Relaxed structures: La3Rh2

In La3Rh2, every Rh atom was replaced by Co or Pt. Each began in the structure of La3Rh2, and the atoms and the lattice relaxed within its symmetry.

La3Co2 (R-3), relaxed in PBEsol (Quantum ESPRESSO):
{"group": "R-3", "cell": {"a": 8.705, "c": 15.89}, "sites": [["Co", "18f", 0.018, 0.5956, 0.5647], ["La", "3a", 0, 0, 0], ["La", "6c", 0, 0, 0.2092], ["La", "18f", 0.027, 0.2654, 0.5919]]}

La3Pt2 (R-3), held on the lattice of La3Rh2, relaxed in r2SCAN (VASP):
{"group": "R-3", "cell": {"a": 8.98, "c": 17.056}, "sites": [["La", "3a", 0, 0, 0], ["La", "6c", 0, 0, 0.1998], ["La", "18f", 0.0119, 0.2561, 0.5915], ["Pt", "18f", 0.0169, 0.6138, 0.571]]}

La3Pt2 (R-3), held on the lattice of La3Rh2, relaxed in PBEsol (Quantum ESPRESSO):
{"group": "R-3", "cell": {"a": 8.855, "c": 16.785}, "sites": [["La", "3a", 0, 0, 0], ["La", "6c", 0, 0, 0.2021], ["La", "18f", 0.0112, 0.2529, 0.5921], ["Pt", "18f", 0.0195, 0.6133, 0.5696]]}
